Relaxed structures: PdF4

Sheets with different numbers of (010) layers were taken from layered PdF4, stacked as in the bulk. Each sheet stands free in vacuum, and its atoms and in-plane lattice relaxed.

PdF4 (Cmce), relaxed in r2SCAN+D3(BJ):
{"group": "Cmce", "cell": {"a": 5.403, "b": 9.524, "c": 4.623}, "sites": [["F", "8e", 0.25, 0.0872, 0.25], ["F", "8f", 0, 0.1574, 0.7544], ["Pd", "4a", 0, 0, 0]]}

PdF4 (Cmce), relaxed in rVV10:
{"group": "Cmce", "cell": {"a": 5.528, "b": 9.556, "c": 4.706}, "sites": [["F", "8e", 0.25, 0.0899, 0.25], ["F", "8f", 0, 0.1593, 0.7539], ["Pd", "4a", 0, 0, 0]]}

PdF4 (Cmce), relaxed in r2SCAN+D3(BJ)-ATM:
{"group": "Cmce", "cell": {"a": 5.407, "b": 9.562, "c": 4.628}, "sites": [["F", "8e", 0.25, 0.0867, 0.25], ["F", "8f", 0, 0.1571, 0.7556], ["Pd", "4a", 0, 0, 0]]}

A sheet of PdF4 (Cmce), 1 layer, relaxed in r2SCAN+D3(BJ):
10
Lattice="5.3829 0 0 0 4.6456 0 0 0 16.0444" pbc="T T F"
F 0 1.113 6.51
F 2.691 1.21 6.51
F 1.346 3.484 7.185
F 4.037 3.484 7.185
Pd 0 0 8.022
Pd 2.691 2.323 8.022
F 1.346 1.161 8.86
F 4.037 1.161 8.86
F 2.691 3.436 9.535
F 0 3.532 9.535

A sheet of PdF4 (Cmce), 1 layer, relaxed in rVV10:
10
Lattice="5.4925 0 0 0 4.7477 0 0 0 16.0444" pbc="T T F"
F 0 1.127 6.481
F 2.746 1.247 6.481
F 1.373 3.561 7.159
F 4.119 3.561 7.159
Pd 0 0 8.022
Pd 2.746 2.374 8.022
F 1.373 1.187 8.885
F 4.119 1.187 8.885
F 2.746 3.501 9.564
F 0 3.621 9.564

A sheet of PdF4 (Cmce), 1 layer, relaxed in r2SCAN+D3(BJ)-ATM:
10
Lattice="5.3839 0 0 0 4.6463 0 0 0 16.0444" pbc="T T F"
F 0 1.114 6.51
F 2.692 1.21 6.51
F 1.346 3.485 7.185
F 4.038 3.485 7.185
Pd 0 0 8.022
Pd 2.692 2.323 8.022
F 1.346 1.162 8.859
F 4.038 1.162 8.859
F 2.692 3.437 9.534
F 0 3.533 9.534

A sheet of PdF4 (Cmce), 2 layers, relaxed in r2SCAN+D3(BJ):
20
Lattice="5.3927 0 0 0 4.6342 0 0 0 20.8219" pbc="T T F"
F 0 1.116 6.513
F 2.696 1.201 6.513
F 1.348 3.476 7.186
F 4.045 3.476 7.186
Pd 0 0.002 8.023
Pd 2.696 2.315 8.023
F 1.348 1.159 8.855
F 4.045 1.159 8.855
F 2.696 3.449 9.525
F 0 3.502 9.525
F 2.696 1.132 11.297
F 0 1.185 11.297
F 1.348 3.476 11.967
F 4.045 3.476 11.967
Pd 0 2.319 12.799
Pd 2.696 4.633 12.799
F 1.348 1.159 13.636
F 4.045 1.159 13.636
F 0 3.433 14.309
F 2.696 3.518 14.309

A sheet of PdF4 (Cmce), 2 layers, relaxed in rVV10:
20
Lattice="5.5091 0 0 0 4.7278 0 0 0 20.8219" pbc="T T F"
F 0 1.133 6.473
F 2.755 1.231 6.473
F 1.377 3.546 7.147
F 4.132 3.546 7.147
Pd 0 0.002 8.01
Pd 2.755 2.362 8.01
F 1.377 1.182 8.87
F 4.132 1.182 8.87
F 2.755 3.515 9.538
F 0 3.577 9.538
F 0 1.213 11.284
F 2.755 1.151 11.284
F 1.377 3.546 11.952
F 4.132 3.546 11.952
Pd 0 2.366 12.811
Pd 2.755 4.726 12.811
F 1.377 1.182 13.675
F 4.132 1.182 13.675
F 0 3.497 14.348
F 2.755 3.595 14.348

A sheet of PdF4 (Cmce), 2 layers, relaxed in r2SCAN+D3(BJ)-ATM:
20
Lattice="5.3943 0 0 0 4.6377 0 0 0 20.8219" pbc="T T F"
F 0 1.115 6.504
F 2.697 1.204 6.504
F 1.349 3.478 7.179
F 4.046 3.478 7.179
Pd 0 0.002 8.015
Pd 2.697 2.317 8.015
F 1.349 1.159 8.846
F 4.046 1.159 8.846
F 2.697 3.449 9.518
F 0 3.508 9.518
F 2.697 1.13 11.303
F 0 1.189 11.303
F 1.349 3.478 11.976
F 4.046 3.478 11.976
Pd 0 2.32 12.807
Pd 2.697 4.636 12.807
F 1.349 1.159 13.643
F 4.046 1.159 13.643
F 0 3.434 14.318
F 2.697 3.523 14.318

A sheet of PdF4 (Cmce), 3 layers, relaxed in r2SCAN+D3(BJ):
30
Lattice="5.3954 0 0 0 4.6315 0 0 0 25.5994" pbc="T T F"
F 0 1.116 6.515
F 2.698 1.2 6.515
F 1.349 3.474 7.188
F 4.047 3.474 7.188
Pd 0 0.002 8.025
Pd 2.698 2.314 8.025
F 1.349 1.158 8.857
F 4.047 1.158 8.857
F 2.698 3.448 9.527
F 0 3.5 9.527
F 2.698 1.135 11.3
F 0 1.18 11.3
F 1.349 3.474 11.968
F 4.047 3.474 11.968
Pd 2.698 0 12.8
Pd 0 2.316 12.8
F 1.349 1.158 13.631
F 4.047 1.158 13.631
F 0 3.451 14.299
F 2.698 3.496 14.299
F 0 1.132 16.072
F 2.698 1.184 16.072
F 1.349 3.474 16.742
F 4.047 3.474 16.742
Pd 2.698 2.317 17.574
Pd 0 4.63 17.574
F 1.349 1.158 18.411
F 4.047 1.158 18.411
F 2.698 3.432 19.084
F 0 3.515 19.084

A sheet of PdF4 (Cmce), 3 layers, relaxed in rVV10:
30
Lattice="5.5153 0 0 0 4.7203 0 0 0 25.5994" pbc="T T F"
F 0 1.133 6.469
F 2.758 1.227 6.469
F 1.379 3.54 7.143
F 4.136 3.54 7.143
Pd 0 0.002 8.006
Pd 2.758 2.358 8.006
F 1.379 1.18 8.865
F 4.136 1.18 8.865
F 2.758 3.511 9.533
F 0 3.569 9.533
F 0 1.204 11.276
F 2.758 1.157 11.276
F 1.379 3.54 11.941
F 4.136 3.54 11.941
Pd 2.758 0 12.8
Pd 0 2.36 12.8
F 1.379 1.18 13.658
F 4.136 1.18 13.658
F 0 3.517 14.323
F 2.758 3.564 14.323
F 0 1.151 16.066
F 2.758 1.209 16.066
F 1.379 3.54 16.734
F 4.136 3.54 16.734
Pd 2.758 2.362 17.593
Pd 0 4.718 17.593
F 1.379 1.18 18.457
F 4.136 1.18 18.457
F 2.758 3.493 19.13
F 0 3.587 19.13

A sheet of PdF4 (Cmce), 3 layers, relaxed in r2SCAN+D3(BJ)-ATM:
30
Lattice="5.3991 0 0 0 4.6345 0 0 0 25.5994" pbc="T T F"
F 0 1.114 6.503
F 2.7 1.203 6.503
F 1.35 3.476 7.179
F 4.049 3.476 7.179
Pd 0 0.002 8.014
Pd 2.7 2.316 8.014
F 1.35 1.159 8.844
F 4.049 1.159 8.844
F 2.7 3.447 9.518
F 0 3.505 9.518
F 2.7 1.132 11.298
F 0 1.185 11.298
F 1.35 3.476 11.97
F 4.049 3.476 11.97
Pd 2.7 0 12.8
Pd 0 2.317 12.8
F 1.35 1.159 13.629
F 4.049 1.159 13.629
F 0 3.449 14.302
F 2.7 3.502 14.302
F 0 1.13 16.081
F 2.7 1.188 16.081
F 1.35 3.476 16.755
F 4.049 3.476 16.755
Pd 2.7 2.319 17.585
Pd 0 4.633 17.585
F 1.35 1.159 18.42
F 4.049 1.159 18.42
F 2.7 3.431 19.097
F 0 3.52 19.097
